Relaxed structures: LaLuO3

In LaLuO3, one O atom in 24 (4-fold site) was replaced by P or S. All runs used one cell of 40 atoms, in which the atoms and the lattice relaxed.

LaLuO3 (Pnma), relaxed in HISS:
{"group": "Pnma", "cell": {"a": 6.004, "b": 8.37, "c": 5.804}, "sites": [["La", "4c", 0.0502, 0.25, 0.4847], ["Lu", "4a", 0, 0, 0], ["O", "4c", 0.0531, 0.75, 0.1221], ["O", "8d", 0.1966, 0.5651, 0.6949]]}

P substituting for O (4-fold site) in LaLuO3 (Pnma), 1 in 24, spin-polarized, relaxed in HSE06:
40
Lattice="-6.0221 0 -5.8882 5.9213 0 -5.7847 0 -8.7216 0" pbc="T T T"
O 0.173 -2.18 -10.908
O -1.329 -8.124 -9.923
O -1.329 -4.959 -9.923
La 0.083 -6.541 -8.878
Lu -3.104 -4.362 -8.717
Lu -3.104 0.001 -8.717
La -0.421 -2.18 -8.59
O -3.359 -6.541 -8.086
P 2.832 -6.541 -8.036
O 1.15 -3.679 -7.584
O 1.15 -0.682 -7.584
O -1.81 -3.738 -7.054
O 4.192 -3.616 -7.064
O 4.192 -0.745 -7.064
O -1.81 -0.623 -7.054
O -0.374 -6.541 -6.602
La -3.369 -2.18 -6.074
La 2.686 -2.18 -5.884
Lu -0.035 -4.357 -5.842
Lu 5.893 -4.322 -5.789
Lu -0.035 -0.004 -5.842
Lu 5.893 -0.039 -5.789
La -2.8 -6.541 -5.652
La 3.266 -6.541 -5.339
O 0.307 -2.18 -5.138
O -4.208 -8.265 -4.794
O -4.208 -4.818 -4.794
O 1.702 -8.145 -4.582
O 1.702 -4.938 -4.582
O -1.263 -8.093 -4.131
O -1.263 -4.99 -4.131
O -2.577 -2.18 -3.872
O 3.213 -2.18 -3.557
La 0.119 -6.541 -2.97
Lu -3.041 -4.101 -3.049
Lu -3.041 -0.26 -3.049
La -0.242 -2.18 -2.803
O 1.195 -3.714 -1.703
O 1.195 -0.646 -1.703
O -0.244 -6.541 -0.604

P substituting for O (4-fold site) in LaLuO3 (Pnma), 1 in 24, spin-polarized, relaxed in PBEsol:
40
Lattice="-5.9785 0 -5.8499 5.8871 0 -5.756 0 -8.6176 0" pbc="T T T"
O 0.167 -2.154 -10.843
O -1.314 -8.033 -9.86
O -1.314 -4.894 -9.86
La 0.144 -6.463 -8.848
Lu -3.079 -8.598 -8.663
Lu -3.079 -4.328 -8.663
La -0.431 -2.154 -8.541
O -3.352 -6.463 -8.028
P 2.9 -6.463 -8.036
O 1.144 -3.648 -7.547
O 1.144 -0.661 -7.547
O -1.799 -3.705 -7.006
O 4.165 -3.577 -7.022
O 4.165 -0.732 -7.022
O -1.799 -0.604 -7.006
O -0.349 -6.463 -6.564
La -3.349 -2.154 -6.045
Lu -0.029 -8.608 -5.817
Lu -0.029 -4.318 -5.817
Lu 5.849 -4.266 -5.753
La 2.663 -2.154 -5.829
Lu 5.849 -0.043 -5.753
La -2.771 -6.463 -5.616
La 3.251 -6.463 -5.35
O 0.301 -2.154 -5.132
O -4.19 -8.16 -4.742
O -4.19 -4.767 -4.742
O 1.702 -8.064 -4.57
O 1.702 -4.862 -4.57
O -1.253 -8.005 -4.113
O -1.253 -4.921 -4.113
O -2.534 -2.154 -3.863
O 3.173 -2.154 -3.513
Lu -3.022 -4.042 -3.021
Lu -3.022 -0.267 -3.021
La 0.112 -6.463 -2.926
La -0.232 -2.154 -2.806
O 1.182 -3.685 -1.691
O 1.182 -0.624 -1.691
O -0.232 -6.463 -0.568

P substituting for O (4-fold site) in LaLuO3 (Pnma), 1 in 24, spin-polarized, relaxed in r2SCAN:
40
Lattice="-6.0169 0 -5.8907 5.9264 0 -5.7976 0 -8.6707 0" pbc="T T T"
O 0.156 -2.168 -10.941
O -1.312 -8.103 -9.927
O -1.312 -4.904 -9.927
La 0.09 -6.503 -8.867
Lu -3.098 -8.668 -8.728
Lu -3.098 -4.338 -8.728
La -0.42 -2.168 -8.612
O -3.337 -6.503 -8.113
P 2.859 -6.503 -8.072
O 1.146 -3.681 -7.607
O 1.146 -0.655 -7.607
O -1.811 -3.741 -7.054
O 4.192 -3.61 -7.067
O 4.192 -0.726 -7.067
O -1.811 -0.594 -7.054
O -0.356 -6.503 -6.58
La -3.365 -2.168 -6.07
La 2.693 -2.168 -5.874
Lu -0.031 -4.331 -5.849
Lu 5.897 -4.294 -5.799
Lu -0.031 -0.004 -5.849
Lu 5.897 -0.041 -5.799
La -2.8 -6.503 -5.672
La 3.272 -6.503 -5.371
O 0.29 -2.168 -5.174
O -4.188 -8.253 -4.808
O -4.188 -4.753 -4.808
O 1.722 -8.128 -4.61
O 1.722 -4.878 -4.61
O -1.246 -8.073 -4.125
O -1.246 -4.933 -4.125
O -2.573 -2.168 -3.866
O 3.188 -2.168 -3.533
La 0.119 -6.503 -2.953
Lu -3.039 -4.075 -3.042
Lu -3.039 -0.261 -3.042
La -0.236 -2.168 -2.825
O 1.184 -3.725 -1.717
O 1.184 -0.611 -1.717
O -0.221 -6.503 -0.575

P substituting for O (4-fold site) in LaLuO3 (Pnma), 1 in 24, spin-polarized, relaxed in r2SCAN+D3(BJ)-ATM:
40
Lattice="-6.0047 0 -5.8783 5.9157 0 -5.7868 0 -8.643 0" pbc="T T T"
O 0.157 -2.161 -10.918
O -1.306 -8.081 -9.903
O -1.306 -4.883 -9.903
La 0.105 -6.482 -8.858
Lu -3.091 -8.638 -8.71
Lu -3.091 -4.327 -8.71
La -0.421 -2.161 -8.596
O -3.336 -6.482 -8.097
P 2.867 -6.482 -8.057
O 1.142 -3.672 -7.597
O 1.142 -0.649 -7.597
O 4.181 -3.599 -7.051
O 4.181 -0.722 -7.051
O -1.812 -3.734 -7.035
O -1.812 -0.587 -7.035
O -0.35 -6.482 -6.57
La -3.359 -2.161 -6.059
La 2.685 -2.161 -5.858
Lu -0.03 -4.321 -5.84
Lu 5.883 -4.28 -5.788
Lu -0.03 0 -5.84
Lu 5.883 -0.042 -5.788
La -2.791 -6.482 -5.663
La 3.268 -6.482 -5.364
O 0.288 -2.161 -5.169
O -4.182 -8.221 -4.793
O -4.182 -4.744 -4.793
O 1.724 -8.108 -4.606
O 1.724 -4.856 -4.606
O -1.241 -8.049 -4.115
O -1.241 -4.915 -4.115
O -2.563 -2.161 -3.863
O 3.177 -2.161 -3.52
Lu -3.032 -4.06 -3.035
Lu -3.032 -0.261 -3.035
La 0.12 -6.482 -2.941
La -0.234 -2.161 -2.827
O 1.177 -3.717 -1.716
O 1.177 -0.604 -1.716
O -0.221 -6.482 -0.567

P substituting for O (4-fold site) in LaLuO3 (Pnma), 1 in 24, spin-polarized, relaxed in HISS:
40
Lattice="-6.0155 0 -5.8809 5.9142 0 -5.7769 0 -8.692 0" pbc="T T T"
O 0.175 -2.173 -10.9
O -1.326 -8.11 -9.908
O -1.326 -4.928 -9.908
La 0.098 -6.519 -8.886
Lu -3.1 -4.339 -8.708
Lu -3.1 -0.007 -8.708
La -0.419 -2.173 -8.583
O -3.354 -6.519 -8.09
P 2.823 -6.519 -8.005
O 1.154 -3.664 -7.572
O 1.154 -0.682 -7.572
O 4.19 -3.606 -7.058
O 4.19 -0.74 -7.058
O -1.81 -3.733 -7.042
O -1.81 -0.613 -7.042
O -0.372 -6.519 -6.596
La -3.366 -2.173 -6.062
La 2.671 -2.173 -5.884
Lu -0.036 -4.347 -5.839
Lu 5.884 -4.306 -5.783
Lu -0.036 0.001 -5.839
Lu 5.884 -0.04 -5.783
La -2.786 -6.519 -5.658
La 3.268 -6.519 -5.319
O 0.299 -2.173 -5.14
O -4.214 -8.227 -4.775
O -4.214 -4.811 -4.775
O 1.696 -8.122 -4.572
O 1.696 -4.916 -4.572
O -1.264 -8.067 -4.131
O -1.264 -4.971 -4.131
O -2.578 -2.173 -3.861
O 3.201 -2.173 -3.544
La 0.131 -6.519 -2.966
Lu -3.033 -4.092 -3.045
Lu -3.033 -0.254 -3.045
La -0.242 -2.173 -2.808
O 1.195 -3.709 -1.699
O 1.195 -0.637 -1.699
O -0.246 -6.519 -0.591

S substituting for O (4-fold site) in LaLuO3 (Pnma), 1 in 24, relaxed in HSE06:
40
Lattice="-5.9998 0 -5.8699 5.9495 0 -5.8181 0 -8.6595 0" pbc="T T T"
O 0.234 -2.165 -10.919
O -1.275 -8.07 -9.916
O -1.275 -4.92 -9.916
La 0.149 -6.495 -8.876
Lu -3.076 -8.656 -8.726
Lu -3.076 -4.333 -8.726
La -0.38 -2.165 -8.609
O -3.358 -6.495 -8.083
S 2.863 -6.495 -8.041
O 1.181 -3.67 -7.62
O 1.181 -0.66 -7.62
O -1.793 -3.716 -7.05
O 4.217 -3.621 -7.079
O 4.217 -0.709 -7.079
O -1.793 -0.614 -7.05
O -0.378 -6.495 -6.601
La -3.325 -2.165 -6.069
Lu 0 -4.328 -5.862
La 2.703 -2.165 -5.904
Lu 0 -0.001 -5.862
Lu 5.925 -4.292 -5.81
Lu 5.925 -0.038 -5.81
La -2.768 -6.495 -5.683
La 3.285 -6.495 -5.382
O 0.328 -2.165 -5.158
O -4.196 -8.144 -4.744
O -4.196 -4.845 -4.744
O 1.763 -8.12 -4.642
O 1.763 -4.869 -4.642
O -1.205 -8.098 -4.134
O -1.205 -4.892 -4.134
O -2.591 -2.165 -3.836
O 3.225 -2.165 -3.581
La 0.055 -6.495 -2.953
Lu -3.013 -4.101 -3.031
Lu -3.013 -0.229 -3.031
La -0.231 -2.165 -2.83
O 1.202 -3.693 -1.702
O 1.202 -0.637 -1.702
O -0.274 -6.495 -0.605

S substituting for O (4-fold site) in LaLuO3 (Pnma), 1 in 24, relaxed in PBEsol:
40
Lattice="-5.9589 0 -5.8366 5.9143 0 -5.7906 0 -8.5628 0" pbc="T T T"
O 0.229 -2.141 -10.863
O -1.261 -7.992 -9.857
O -1.261 -4.852 -9.857
La 0.191 -6.422 -8.849
Lu -3.054 -8.549 -8.674
Lu -3.054 -4.295 -8.674
La -0.388 -2.141 -8.567
O -3.343 -6.422 -8.039
S 2.894 -6.422 -8.012
O 1.177 -3.637 -7.585
O 1.177 -0.645 -7.585
O -1.782 -3.684 -7.009
O 4.193 -3.585 -7.046
O 4.193 -0.696 -7.046
O -1.782 -0.597 -7.009
O -0.351 -6.422 -6.569
La -3.309 -2.141 -6.041
La 2.68 -2.141 -5.861
Lu 0.004 -8.555 -5.84
Lu 0.004 -4.289 -5.84
Lu 5.881 -4.241 -5.779
Lu 5.881 -0.04 -5.779
La -2.735 -6.422 -5.646
La 3.269 -6.422 -5.363
O 0.319 -2.141 -5.153
O -4.179 -8.045 -4.701
O -4.179 -4.799 -4.701
O 1.755 -8.045 -4.622
O 1.755 -4.799 -4.622
O -1.2 -8.01 -4.12
O -1.2 -4.834 -4.12
O -2.556 -2.141 -3.827
O 3.183 -2.141 -3.544
Lu -2.994 -4.048 -3.012
Lu -2.994 -0.233 -3.012
La 0.054 -6.422 -2.925
La -0.222 -2.141 -2.834
O 1.191 -3.662 -1.69
O 1.191 -0.619 -1.69
O -0.272 -6.422 -0.581

S substituting for O (4-fold site) in LaLuO3 (Pnma), 1 in 24, relaxed in r2SCAN:
40
Lattice="-5.9973 0 -5.8736 5.9534 0 -5.8283 0 -8.6148 0" pbc="T T T"
O 0.218 -2.154 -10.951
O -1.262 -8.055 -9.919
O -1.262 -4.867 -9.919
La 0.157 -6.461 -8.873
Lu -3.072 -8.612 -8.735
Lu -3.072 -4.31 -8.735
La -0.379 -2.154 -8.631
O -3.338 -6.461 -8.117
S 2.887 -6.461 -8.063
O 1.176 -3.673 -7.641
O 1.176 -0.635 -7.641
O 4.215 -3.618 -7.081
O 4.215 -0.689 -7.081
O -1.799 -3.724 -7.048
O -1.799 -0.584 -7.048
O -0.357 -6.461 -6.583
La -3.325 -2.154 -6.066
Lu 0.001 -4.306 -5.87
La 2.707 -2.154 -5.897
Lu 0.001 -0.001 -5.87
Lu 5.926 -4.269 -5.82
Lu 5.926 -0.039 -5.82
La -2.768 -6.461 -5.702
La 3.289 -6.461 -5.397
O 0.309 -2.154 -5.195
O -4.184 -8.128 -4.754
O -4.184 -4.795 -4.754
O 1.777 -8.108 -4.663
O 1.777 -4.814 -4.663
O -1.19 -8.085 -4.126
O -1.19 -4.838 -4.126
O -2.596 -2.154 -3.829
O 3.199 -2.154 -3.557
Lu -3.012 -4.078 -3.028
Lu -3.012 -0.229 -3.028
La 0.061 -6.461 -2.945
La -0.226 -2.154 -2.855
O 1.193 -3.702 -1.713
O 1.193 -0.606 -1.713
O -0.256 -6.461 -0.582

S substituting for O (4-fold site) in LaLuO3 (Pnma), 1 in 24, relaxed in r2SCAN+D3(BJ)-ATM:
40
Lattice="-5.9851 0 -5.8619 5.9423 0 -5.8177 0 -8.5882 0" pbc="T T T"
O 0.219 -2.147 -10.929
O -1.256 -8.035 -9.895
O -1.256 -4.847 -9.895
La 0.167 -6.441 -8.86
Lu -3.066 -8.584 -8.717
Lu -3.066 -4.298 -8.717
La -0.38 -2.147 -8.616
O -3.336 -6.441 -8.101
S 2.89 -6.441 -8.048
O 1.171 -3.665 -7.631
O 1.171 -0.629 -7.631
O 4.204 -3.609 -7.065
O 4.204 -0.685 -7.065
O -1.799 -3.717 -7.03
O -1.799 -0.577 -7.03
O -0.352 -6.441 -6.571
La -3.321 -2.147 -6.054
Lu 0.002 -8.587 -5.861
Lu 0.002 -4.296 -5.861
La 2.7 -2.147 -5.882
Lu 5.913 -4.255 -5.809
Lu 5.913 -0.039 -5.809
La -2.76 -6.441 -5.693
La 3.286 -6.441 -5.388
O 0.307 -2.147 -5.191
O -4.176 -8.101 -4.744
O 1.777 -8.088 -4.658
O -4.176 -4.781 -4.744
O 1.777 -4.795 -4.658
O -1.184 -8.062 -4.116
O -1.184 -4.82 -4.116
O -2.586 -2.147 -3.825
O 3.188 -2.147 -3.545
Lu -3.005 -4.065 -3.022
Lu -3.005 -0.229 -3.022
La 0.064 -6.441 -2.935
La -0.224 -2.147 -2.856
O 1.186 -3.694 -1.713
O 1.186 -0.6 -1.713
O -0.255 -6.441 -0.574

S substituting for O (4-fold site) in LaLuO3 (Pnma), 1 in 24, relaxed in HISS:
40
Lattice="-5.9923 0 -5.8618 5.9409 0 -5.8089 0 -8.6301 0" pbc="T T T"
O 0.235 -2.158 -10.909
O -1.275 -8.053 -9.9
O -1.275 -4.892 -9.9
La 0.166 -6.473 -8.878
Lu -3.071 -4.315 -8.714
Lu -3.071 0 -8.714
La -0.381 -2.158 -8.601
O -3.357 -6.473 -8.082
S 2.866 -6.473 -8.022
O 1.182 -3.659 -7.607
O 1.182 -0.657 -7.607
O 4.211 -3.613 -7.068
O 4.211 -0.703 -7.068
O -1.795 -3.712 -7.037
O -1.795 -0.603 -7.037
O -0.374 -6.473 -6.592
La -3.325 -2.158 -6.055
Lu -0.002 -8.628 -5.858
Lu -0.002 -4.317 -5.858
La 2.69 -2.158 -5.898
Lu 5.915 -4.278 -5.802
Lu 5.915 -0.037 -5.802
La -2.756 -6.473 -5.681
La 3.283 -6.473 -5.37
O 0.32 -2.158 -5.161
O -4.2 -8.113 -4.726
O -4.2 -4.833 -4.726
O 1.752 -8.093 -4.629
O 1.752 -4.852 -4.629
O -1.207 -8.073 -4.132
O -1.207 -4.873 -4.132
O -2.588 -2.158 -3.823
O 3.212 -2.158 -3.566
La 0.075 -6.473 -2.952
Lu -3.005 -4.091 -3.026
Lu -3.005 -0.224 -3.026
La -0.232 -2.158 -2.834
O 1.199 -3.688 -1.7
O 1.199 -0.627 -1.7
O -0.271 -6.473 -0.594
